Computed properties of K2NaHoF6 (Fm-3m)

K2NaHoF6 was built from Rb2NaHoF6 (Fm-3m) by replacing Rb by K.

Structure relaxed by PBEsol in our DFT code. Relaxed separately: the hybrid HSE06 (our DFT code) and PBEsol+U (VASP; U = 6 eV on Ho f).

Computing times, on virtual CPUs of a shared AMD EPYC server
Method | k-points | One run
PBEsol (our DFT code) | 5×5×5 | 43 s on 1 CPU
PBEsol+U (VASP) | 5×5×5 | not given
r2SCAN (our DFT code) | 5×5×5 | 64 s on 1 CPU
TASK (VASP) | 5×5×5 | not given
B3PW91 (VASP) | 3×3×3 | not given
HSE06 (our DFT code) | 3×3×3 | 2.1 min on 1 CPU
One run is the wall time to compute the 10-atom cell from scratch, at fixed geometry with those k-points, plus any analysis of its bands, orbitals and charges, which differs between methods. Semilocal runs correct the energies, forces and stresses of B3PW91 (VASP) and HSE06 (our DFT code) for a coarse k-mesh, and a single run's time leaves them out.

A machine-learned potential finds that this structure, once disturbed, distorts and gains at least 19 meV per atom. PBEsol: Without U the 4f levels lie too near the Fermi level. HSE06: An open 4f shell can settle in one of several states, which need not be the lowest. PBEsol+U: An open 4f shell can settle in one of several states. The HSE06 k-mesh is coarse, which can put its gap about 0.05 eV off. Bulk K2NaHoF6 was computed with parallel spins. At its relaxed geometry under PBEsol, the lower of two antiparallel starts ends within 15 meV per magnetic atom, so the true order is left open.

The crystal is cubic (Fm-3m). Its primitive cell in POSCAR format:
K2NaHoF6
1.0
0 4.3747 4.3747
4.3747 0 4.3747
4.3747 4.3747 0
F Na K Ho
6 1 2 1
Direct
0.7453 0.2547 0.2547
0.2547 0.7453 0.7453
0.2547 0.7453 0.2547
0.7453 0.2547 0.7453
0.2547 0.2547 0.7453
0.7453 0.7453 0.2547
0 0 0
0.25 0.25 0.25
0.75 0.75 0.75
0.5 0.5 0.5

Band gap (eV): PBEsol gives 0.91, HSE06 gives 7.03, PBEsol+U gives 0.00
Formation energy (eV/atom): PBEsol gives −3.240
Spin moment per atom (μB): PBEsol gives 0.40, HSE06 gives 0.40, PBEsol+U gives 0.40
Volume per atom (Å³): PBEsol gives 16.74, HSE06 gives 17.16, PBEsol+U gives 16.69

In PBEsol the valence edge is mainly Ho f; the conduction edge is mainly Ho f.

At 0 K, PBEsol finds it unstable, with imaginary vibration at the zone centre (down to 96i cm⁻¹).